Computed properties of Li2TaNbO6 (P4mm)

This crystal was modelled from K2TaNbO6 (P4mm; itself made from KNbO3 by substitution) by replacing K by Li.

Method
Structure relaxed by PBE in the program VASP. Also run on that structure: G0W0@PBEsol (VASP).

Computing times, on virtual CPUs of a shared server
Method | k-points | One run
PBE (VASP) | 7×7×3 | not given
PBE0@PBE (GPAW) | 4×4×2 | 3.2 min on 2 CPUs
G0W0@PBEsol (VASP) | 3×3×2 | not given
One run is the wall time to compute the 10-atom cell from scratch, at fixed geometry with those k-points, plus any analysis of its bands, orbitals and charges, which differs between methods.

An atom moved by 0.9 Å as the cell relaxed, so its bonds may not be those that it was built with. The G0W0@PBEsol k-mesh misses a band edge, which was reached by a step of 0.23 eV along the PBE bands. A static permittivity above about 25 can be sensitive to the pseudopotential for Ta. Programs then differ by 10 to 40%, and two that agree can share an error.

Structure
data_Li2TaNbO6
_symmetry_space_group_name_H-M 'P4mm'
_symmetry_Int_Tables_number 99
_cell_length_a 3.94
_cell_length_b 3.94
_cell_length_c 8.212
_cell_angle_alpha 90
_cell_angle_beta 90
_cell_angle_gamma 90
loop_
_atom_site_label
_atom_site_fract_x
_atom_site_fract_y
_atom_site_fract_z
O1 0 0.5 0.4496
O2 0 0 0.2108
O3 0 0.5 0.9521
O4 0 0 0.7115
Li1 0.5 0.5 0.3624
Li2 0.5 0.5 0.865
Nb1 0 0 0.9913
Ta1 0 0 0.4902

Properties
Method | Band gap (eV) | Formation energy (eV/atom) | Volume per atom (Å³) | Mean static permittivity
PBE | 1.78 | −2.607 | 12.75 | 42.0
G0W0@PBEsol | 3.51 | n/a | n/a | n/a

In PBE the gap is indirect; the valence edge is mainly O p; the conduction edge is mainly Nb d. The hybrid PBE0@PBE in the program GPAW disagrees on the band gap, giving 4.43 eV. r2SCAN in the program VASP has no result, as its relaxation didn't settle in 14 steps.

Experiment
A sample of this composition has been made, with a cell that fits R3c (Buryy et al., 2021).

Stability
At 0 K, PBE finds no imaginary vibration at the zone centre, though the machine-learned potential SevenNet-l3i5+D3(BJ) finds it unstable, with imaginary vibration in a supercell of 40 atoms (down to 84i cm⁻¹).